Crystal record: Ti6InGaSe (F-43m)

This crystal was derived from Ti6Ga2O (Fm-3m) by replacing O by Se, then replacing 50% of the Ga by In in an ordered pattern.

How was it computed?
The geometry is from HSE06 (our DFT code, 420 eV cutoff) under symmetry constraints. Values from r2SCAN (our DFT code) and r2SCAN+SOC (our DFT code) follow a separate relaxation.

Computing times, on virtual CPUs of a shared AMD EPYC server
Method | k-points | One run
HSE06 (our DFT code) | 6×6×6 | 74 s on 6 CPUs
HSE06 (VASP) | 3×3×3 | not given
r2SCAN (our DFT code) | 6×6×6 | 37 s on 1 CPU
r2SCAN+SOC (our DFT code) | 6×6×6 | 89 s on 1 CPU
TM (VASP) | 6×6×6 | not given
revPBE0 (our DFT code) | 3×3×3 | 57 s on 1 CPU
PBEsol+DMFT (w2dynamics) | 10×10×10 | not given
One run is the wall time to compute the 9-atom cell from scratch, at fixed geometry with those k-points, plus any analysis of its bands, orbitals and charges, which differs between methods. Semilocal runs correct the energies, forces and stresses of HSE06 (VASP) for a coarse k-mesh, and a single run's time leaves them out. DMFT's k-points and times are for primitive cells, which can have fewer atoms, and one run covers its bands and all the iterations of its loop.

What does the calculation predict?
Property | HSE06 | r2SCAN | r2SCAN+SOC
Band gap (eV) | 0.08 | 0.20 | 0.20
Formation energy (eV/atom) | −0.386 | −0.377 | −0.378
Volume per atom (Å³) | 18.15 | 18.32 | 18.31

The HSE06 gap is so narrow that the bands may be crossed or inverted. Dynamical mean-field theory (PBEsol+DMFT in w2dynamics; U = 3.7 eV and J = 0.57 eV on Ti d; a static U of 3 eV on Se p) describes the paramagnet at 600 K. Such results depend on U and J, and a gap is typically 0.6 eV off. The paramagnet is an insulator, whose states are 90% Ti d just below the gap and 93% just above. It has a gap of about 0.2 eV and no large unscreened d moment.

What is known of its stability?
At 0 K, PBEsol in our DFT code finds no imaginary vibration at the zone centre, though the machine-learned potential MACE-MPA-0+D3(BJ) finds it unstable, with imaginary vibration in a supercell of 72 atoms (down to 67i cm⁻¹). Its HSE06 energy of mixing from Ti6Ga2Se and Ti6In2Se in the Fm-3m structure is +6 meV/atom.

Where are the atoms?
The crystal is cubic (F-43m). Its primitive cell in fractional coordinates:
a, b, c = 6.136, 6.136, 6.136 Å; α, β, γ = 60°, 60°, 60°
Se 0 0 0
Ti 0.7202 0.2798 0.2798
Ti 0.2798 0.7202 0.7202
Ti 0.2798 0.7202 0.2798
Ti 0.7202 0.2798 0.7202
Ti 0.2798 0.2798 0.7202
Ti 0.7202 0.7202 0.2798
In 0.25 0.25 0.25
Ga 0.75 0.75 0.75